Relaxed structures: Ge2Sb2Te5

In Ge2Sb2Te5, every Sb atom was replaced by Sc, V, Ga or Au. Each began in the structure of Ge2Sb2Te5, and the atoms and the lattice relaxed within its symmetry.

Ge2V2Te5 (P-3m1), held on the lattice of Ge2Sb2Te5, spin-polarized, relaxed in rev-vdW-DF2 (VASP):
{"group": "P-3m1", "cell": {"a": 4.276, "c": 17.135}, "sites": [["Ge", "2d", "1/3", "2/3", 0.1], ["Te", "1a", 0, 0, 0], ["Te", "2d", "1/3", "2/3", 0.3714], ["Te", "2d", "1/3", "2/3", 0.7961], ["V", "2c", 0, 0, 0.3022]]}
